Relaxed structures: Au3Ga3Sb2

In Au3Ga3Sb2, every Sb atom was replaced by Sn or Bi. Each began in the structure of Au3Ga3Sb2, and the atoms and the lattice relaxed within its symmetry.

Au3Ga3Sb2 (Pmm2), relaxed in PBE (GPAW):
{"group": "Pmm2", "cell": {"a": 4.62, "b": 8.145, "c": 5.024}, "sites": [["Au", "1b", 0, 0.5, 0.2184], ["Au", "2h", 0.5, 0.3033, 0.0115], ["Ga", "1c", 0.5, 0, 0.1616], ["Ga", "2g", 0, 0.2509, 0.8068], ["Sb", "1a", 0, 0, 0.4594], ["Sb", "1d", 0.5, 0.5, 0.524]]}

Au3Ga3Bi2 (Pmm2), held on the lattice of Au3Ga3Sb2, relaxed in PBE (GPAW):
{"group": "Pmm2", "cell": {"a": 4.619, "b": 8.145, "c": 5.024}, "sites": [["Au", "1b", 0, 0.5, 0.1926], ["Au", "2h", 0.5, 0.3003, 0.0256], ["Bi", "1a", 0, 0, 0.453], ["Bi", "1d", 0.5, 0.5, 0.5342], ["Ga", "1c", 0.5, 0, 0.1392], ["Ga", "2g", 0, 0.2533, 0.8149]]}
